Crystal record: GaSbO4 (P21/c)

This crystal was built from ScSbO4 (P21/c) by replacing Sc by Ga.

Structure relaxed by r2SCAN in our DFT code. Also run on that structure: the hybrid HSE06 (our DFT code). Relaxed separately: PBEsol (our DFT code) and the machine-learned potential MACE-MPA-0.

Computing times, on virtual CPUs of a shared AMD EPYC server
Method | k-points | One run
r2SCAN (our DFT code) | 5×6×5 | 63 s on 1 CPU
PBEsol (our DFT code) | 5×6×5 | 36 s on 1 CPU
mTASK (VASP) | 5×6×5 | not given
B1WC (VASP) | 3×3×3 | not given
HSE06 (our DFT code) | 3×3×3 | 40 s on 1 CPU
HSE06+BSE (VASP) | 5×5×5 | not given
MACE-MPA-0 | n/a | under 1 s on 1 CPU
One run is the wall time to compute the 12-atom cell from scratch, at fixed geometry with those k-points, plus any analysis of its bands, orbitals and charges, which differs between methods. The time of a method with +BSE in its name includes its semilocal bands and screening, but not the run whose gap it borrows.

Spin-orbit coupling is left out of the properties listed below, though the crystal holds Sb.

{"space_group": "P21/c (No. 14)", "abc_angstrom": [5.515, 4.626, 5.553], "angles": [90, 113.6, 90], "sites": [["O", "4e", 0.1561, 0.193, 0.3456], ["O", "4e", 0.3464, 0.8017, 0.1528], ["Ga", "2a", 0, 0, 0], ["Sb", "2d", 0.5, 0, 0.5]]}

Ga has 6 O at 1.97 to 2.02 Å; Sb has 6 O at 1.96 to 1.99 Å.

At 0 K, r2SCAN finds no imaginary vibration at the zone centre.

Band gap (eV): r2SCAN gives 1.98, HSE06 gives 3.10, PBEsol gives 1.11
Formation energy (eV/atom): r2SCAN gives −1.794, PBEsol gives −1.660, MACE-MPA-0 gives −1.777
Volume per atom (Å³): r2SCAN gives 10.82, PBEsol gives 10.93, MACE-MPA-0 gives 11.23
Mean static permittivity: r2SCAN gives 12.4
Bulk modulus (GPa): PBEsol gives 188, MACE-MPA-0 gives 176
Harmonic-mean electron mass (m_e): r2SCAN gives 0.258, PBEsol gives 0.222
Harmonic-mean hole mass (m_e): r2SCAN gives 1.43, PBEsol gives 1.43

In r2SCAN the gap is direct; the valence edge is mainly O p; the conduction edge is mainly Sb s, O s and Ga s. Excitons were added by the Bethe-Salpeter equation (HSE06+BSE, in VASP), on r2SCAN bands moved rigidly to the gap of HSE06. The equation's k-mesh and limited bands can put its refractive index 5% off, or 10% near the absorption edge. HSE06's gap is often 1 to 3 eV too narrow in a wide-gap crystal, and about 1 eV in a thin film, which puts the excitons too low by as much, and an index up to 15% too high. In HSE06+BSE, the mean refractive index at 589 nm is 2.07.

A sample of this composition has been made, with a cell that fits P42/mnm (quoted by Hiroi, 2015).